Crystal record: Lu3InGaN5 (R3m)

Lu3InGaN5 was modelled from Sc3In2N5 (R-3m; itself made from ScN by substitution) by replacing 50% of the In by Ga in an ordered pattern, then replacing Sc by Lu.

How was it computed?
We optimised the atoms and lattice with plane-wave LDA, keeping the symmetry. We then ran the hybrid HSE03 on the result. For comparison we relaxed it with the machine-learned potential SevenNet-l3i5.

Computing times, on virtual CPUs of a shared Intel Xeon (Granite Rapids) server
Method | k-points | One run
LDA | 9×9×9 | 3.3 min on 1 CPU
r2SCAN+rVV10 | 9×9×9 | 2.5 min on 2 CPUs
HSE03 | 5×5×5 | 3.2 min on 2 CPUs
SevenNet-l3i5 | n/a | under 1 s on 1 CPU
One run is the wall time to compute the 10-atom cell from scratch, at fixed geometry with those k-points, plus any analysis of its bands, orbitals and charges, which differs between methods.

The HSE03 k-mesh misses a band edge, which was reached by a step of 0.34 eV along the LDA bands.

What does the calculation predict?
Band gap (eV): LDA gives 1.01, HSE03 gives 2.07
Formation energy (eV/atom): LDA gives −1.300, SevenNet-l3i5 gives −1.103
Volume per atom (Å³): LDA gives 11.90, SevenNet-l3i5 gives 12.56
Bulk modulus (GPa): SevenNet-l3i5 gives 192

In LDA the gap is indirect; the valence edge is mainly N p; the conduction edge is mainly Lu d.

What is known of its stability?
At 0 K, LDA finds no imaginary vibration at the zone centre.

Where are the atoms?
The crystal is trigonal (R3m). Its primitive cell in JSON:
{"lattice_angstrom": [[1.6317, 0.942, 12.9014], [-1.6317, 0.942, 12.9014], [0.0, -1.8841, 12.9014]], "species": ["N", "N", "N", "N", "N", "Lu", "Lu", "Lu", "Ga", "In"], "fractional": [[0.404, 0.404, 0.404], [0.7966, 0.7966, 0.7966], [0.1975, 0.1975, 0.1975], [0.5999, 0.5999, 0.5999], [0.0019, 0.0019, 0.0019], [0.7038, 0.7038, 0.7038], [0.4971, 0.4971, 0.4971], [0.3001, 0.3001, 0.3001], [0.1003, 0.1003, 0.1003], [0.8988, 0.8988, 0.8988]]}